Crystal record: Ti3Fe2Zn (P4/mmm)

The starting structure is a calculated one from the Alexandria database (agm002358353).

Method
We optimised the atoms and lattice with plane-wave r2SCAN in our DFT code, keeping the symmetry. For comparison we relaxed it with the hybrid HSE06 (our DFT code), PBEsol (our DFT code) and the machine-learned potential SevenNet-l3i5.

Computing times, on virtual CPUs of a shared AMD EPYC server
Method | k-points | One run
r2SCAN (our DFT code) | 14×14×5 | 50 s on 1 CPU
PBEsol (our DFT code) | 14×14×5 | 36 s on 1 CPU
rMS-RPBEl (VASP) | 14×14×5 | not given
r2SCAN+rVV10 (our DFT code) | 14×14×5 | 80 s on 1 CPU
HSE06 (our DFT code) | 11×11×4 | 40 s on 4 CPUs
HSEsol (our DFT code) | 11×11×4 | 47 s on 4 CPUs
SevenNet-l3i5 | n/a | under 1 s on 1 CPU
One run is the wall time to compute the 6-atom cell from scratch, at fixed geometry with those k-points, plus any analysis of its bands, orbitals and charges, which differs between methods.

The properties listed below are for a state with no moment on Fe. HSE06 tends to make a metal's bands too wide and its moments too large, so a GGA is often nearer to measurement. The density of states is a broadened average over interpolated bands, and can be 20% or more from the value at the Fermi level itself.

Structure
The crystal is tetragonal, P4/mmm (No. 123), with a = 2.963 Å, c = 9.227 Å. Its sites are Ti 1a (0, 0, 0), 2g (0, 0, 0.317); Fe 2h (1/2, 1/2, 0.160); Zn 1d (1/2, 1/2, 1/2).

Properties
Formation energy (eV/atom): r2SCAN gives −0.212, HSE06 gives −0.028, PBEsol gives −0.371, SevenNet-l3i5 gives −0.407
Volume per atom (Å³): r2SCAN gives 13.50, HSE06 gives 13.46, PBEsol gives 13.23, SevenNet-l3i5 gives 13.70
Bulk modulus (GPa): HSE06 gives 176, PBEsol gives 174, SevenNet-l3i5 gives 145
Density of states at E_F (states/eV per atom): r2SCAN gives 0.35, HSE06 gives 0.17, PBEsol gives 0.51
Shear modulus (GPa): HSE06 gives 116, PBEsol gives 78, SevenNet-l3i5 gives 46
Debye temperature from elasticity (K): HSE06 gives 581, PBEsol gives 479, SevenNet-l3i5 gives 372
Highest phonon at Γ (cm⁻¹): r2SCAN gives 357, HSE06 gives 370, PBEsol gives 348, SevenNet-l3i5 gives 280

It has no band gap in r2SCAN. It has none in HSE06 or HSEsol either.

Stability
At 0 K, r2SCAN finds no imaginary vibration at the zone centre.